Computed properties of Ca2TiReO6 (Fm-3m)

Ca2TiReO6 was derived from Sr2TiReO6 (Fm-3m; itself made from Sr2CrReO6 by substitution) by replacing Sr by Ca.

How was it computed?
Quantum ESPRESSO relaxed the cell in PBEsol, with PseudoDojo 0.4.1 norm-conserving PBEsol pseudopotentials, cutoffs of 80 Ry for the orbitals and 320 Ry for the density, and Gaussian smearing of 0.1 eV. A copy was also relaxed with the machine-learned potential MACE-MPA-0.

Computing times, on virtual CPUs of a shared server
Method | k-points | One run
PBEsol (Quantum ESPRESSO) | 7×7×7 | 83 s on 4 CPUs
r2SCAN (VASP) | 7×7×7 | not given
MACE-MPA-0 | n/a | under 1 s on 1 CPU
One run is the wall time to compute the 10-atom cell from scratch, at fixed geometry with those k-points, plus any analysis of its bands, orbitals and charges, which differs between methods.

A machine-learned potential finds that this structure, once disturbed, distorts and gains at least 74 meV per atom. The density of states is a broadened average over interpolated bands, and can be 20% or more from the value at the Fermi level itself.

Where are the atoms?
data_Ca2TiReO6
_symmetry_space_group_name_H-M 'Fm-3m'
_symmetry_Int_Tables_number 225
_cell_length_a 7.727
_cell_length_b 7.727
_cell_length_c 7.727
_cell_angle_alpha 90
_cell_angle_beta 90
_cell_angle_gamma 90
loop_
_atom_site_label
_atom_site_fract_x
_atom_site_fract_y
_atom_site_fract_z
O1 0 0 0.2502
Ti1 0 0 0.5
Ca1 0.25 0.25 0.25
Re1 0 0 0

What does the calculation predict?
Method | Formation energy (eV/atom) | Volume per atom (Å³) | Bulk modulus (GPa) | Density of states at E_F (states/eV per atom)
PBEsol | −2.641 | 11.53 | n/a | 0.39
MACE-MPA-0 | −2.663 | 12.13 | 189 | n/a

It has no band gap in PBEsol, and the states at the Fermi level are mainly Re d and O p.

What is known of its stability?
At 0 K, MACE-MPA-0 finds it unstable, with imaginary vibration at the zone centre (down to 192i cm⁻¹).